Relaxed structures: Mg2CdZn2O5

In Mg2CdZn2O5, one Cd atom in 5 was replaced by Li or Sb. All runs used one cell of 50 atoms, in which the atoms and the lattice relaxed.

Li substituting for Cd in Mg2CdZn2O5 (I-4m2), 1 in 5, spin-polarized, relaxed in r2SCAN:
{"group": "I-4", "cell": {"a": 7.292, "c": 23.307}, "sites": [["Cd", "8g", 0.1159, 0.3046, 0.5002], ["Li", "2a", 0, 0, 0], ["Mg", "4e", 0, 0, 0.3931], ["Mg", "8g", 0.0977, 0.2967, 0.8942], ["Mg", "8g", 0.0981, 0.2953, 0.1061], ["O", "2c", 0, 0.5, 0.25], ["O", "4f", 0, 0.5, 0.0614], ["O", "4f", 0, 0.5, 0.654], ["O", "8g", 0.0922, 0.816, 0.9412], ["O", "8g", 0.0943, 0.7971, 0.5608], ["O", "8g", 0.0997, 0.7997, 0.7498], ["O", "8g", 0.1013, 0.7999, 0.1554], ["O", "8g", 0.1016, 0.7988, 0.3456], ["Zn", "4e", 0, 0, 0.2022], ["Zn", "8g", 0.0987, 0.2998, 0.2981], ["Zn", "8g", 0.0998, 0.301, 0.7017]]}

Li substituting for Cd in Mg2CdZn2O5 (I-4m2), 1 in 5, spin-polarized, relaxed in PBEsol:
{"group": "I-4", "cell": {"a": 7.307, "c": 23.194}, "sites": [["Cd", "8g", 0.1154, 0.3047, 0.5004], ["Li", "2a", 0, 0, 0], ["Mg", "4e", 0, 0, 0.3932], ["Mg", "8g", 0.0975, 0.2967, 0.8943], ["Mg", "8g", 0.0985, 0.2952, 0.1059], ["O", "2c", 0, 0.5, 0.25], ["O", "4f", 0, 0.5, 0.061], ["O", "4f", 0, 0.5, 0.6542], ["O", "8g", 0.0923, 0.8159, 0.9416], ["O", "8g", 0.0949, 0.7973, 0.5604], ["O", "8g", 0.0998, 0.7997, 0.7498], ["O", "8g", 0.1012, 0.7998, 0.1556], ["O", "8g", 0.1015, 0.7989, 0.3454], ["Zn", "4e", 0, 0, 0.2023], ["Zn", "8g", 0.0988, 0.2998, 0.2981], ["Zn", "8g", 0.0998, 0.301, 0.7018]]}

Sb substituting for Cd in Mg2CdZn2O5 (I-4m2), 1 in 5, relaxed in r2SCAN:
50
Lattice="-3.2996 -6.5923 -0.08 6.6056 -3.2994 -0.0423 1.6497 -4.8025 11.6011" pbc="T T T"
Cd 3.288 -6.609 -0.028
Sb -0.012 -0.268 0.108
O -1.722 -6.4 1.313
O 1.626 -6.478 1.403
O 4.968 -6.469 1.367
O 1.653 -3.183 1.41
O 5.009 -3.105 1.365
Mg -1.644 -8.148 2.442
Mg 1.652 -8.1 2.485
Mg 4.953 -8.091 2.463
Mg 1.638 -4.834 2.488
Mg 4.94 -4.847 2.486
O -0.009 -8.135 3.525
O 3.307 -8.132 3.542
O 6.603 -4.822 3.541
O -0.009 -4.846 3.575
O 3.3 -4.836 3.56
Zn 0.002 -9.802 4.622
Zn 3.306 -9.797 4.624
Zn 6.597 -6.493 4.638
Zn -0.001 -6.503 4.669
Zn 3.292 -6.49 4.674
O 1.655 -9.81 5.711
O 4.955 -9.819 5.715
O 4.956 -6.489 5.745
O 1.642 -6.519 5.772
O 1.639 -3.214 5.767
Zn -1.674 -8.19 6.821
Zn 4.962 -8.163 6.804
Zn 1.631 -8.189 6.852
Zn 1.651 -4.862 6.865
Zn 4.977 -4.867 6.887
O 3.323 -11.504 7.945
O -0.045 -8.232 7.947
O 3.316 -8.197 7.898
O 6.604 -8.15 7.924
O 3.306 -4.851 7.961
Mg 0.002 -9.864 9.043
Mg 3.302 -9.828 9.004
Mg -0.029 -6.549 8.968
Mg 3.333 -6.544 8.963
Mg 6.593 -6.569 9.09
O 1.654 -6.524 9.952
O 1.648 -9.783 10.09
O 4.968 -9.832 10.072
O 4.934 -6.498 10.128
O 4.952 -13.367 10.316
Cd 1.712 -11.445 11.505
Cd 4.889 -8.173 11.532
Cd 1.65 -8.136 11.524

Sb substituting for Cd in Mg2CdZn2O5 (I-4m2), 1 in 5, relaxed in PBEsol:
50
Lattice="-3.3049 -6.6011 -0.0684 6.6161 -3.3037 -0.0368 1.6518 -4.8286 11.5706" pbc="T T T"
Cd 3.296 -6.611 -0.021
Sb -0.014 -0.249 0.086
O -1.706 -6.44 1.322
O 1.633 -6.506 1.394
O 4.978 -6.492 1.361
O 1.652 -3.199 1.399
O 4.994 -3.141 1.369
Mg -1.645 -8.173 2.452
Mg 1.652 -8.129 2.488
Mg 4.965 -8.119 2.465
Mg 1.64 -4.856 2.481
Mg 4.944 -4.871 2.49
O -0.008 -8.16 3.537
O 3.313 -8.158 3.543
O 6.612 -4.845 3.543
O -0.006 -4.865 3.574
O 3.299 -4.859 3.562
Zn 0 -9.829 4.626
Zn 3.311 -9.822 4.624
Zn 6.608 -6.514 4.637
Zn 0 -6.521 4.666
Zn 3.297 -6.515 4.669
O 1.657 -9.835 5.707
O 4.963 -9.841 5.712
O 4.963 -6.512 5.737
O 1.646 -6.538 5.763
O 1.641 -3.229 5.757
Zn -1.676 -8.207 6.812
Zn 1.636 -8.209 6.838
Zn 4.969 -8.184 6.797
Zn 1.653 -4.878 6.849
Zn 4.982 -4.883 6.869
O 3.325 -11.522 7.929
O -0.04 -8.245 7.927
O 3.319 -8.216 7.887
O 6.615 -8.171 7.91
O 3.31 -4.869 7.941
Mg 3.341 -6.561 8.949
Mg 0.001 -9.878 9.026
Mg 3.306 -9.849 8.996
Mg -0.031 -6.565 8.953
Mg 6.604 -6.578 9.067
O 1.657 -6.535 9.959
O 4.976 -9.854 10.067
O 1.649 -9.804 10.084
O 4.944 -6.516 10.116
O 4.96 -13.362 10.28
Cd 1.709 -11.471 11.486
Cd 1.653 -8.164 11.505
Cd 4.899 -8.193 11.51
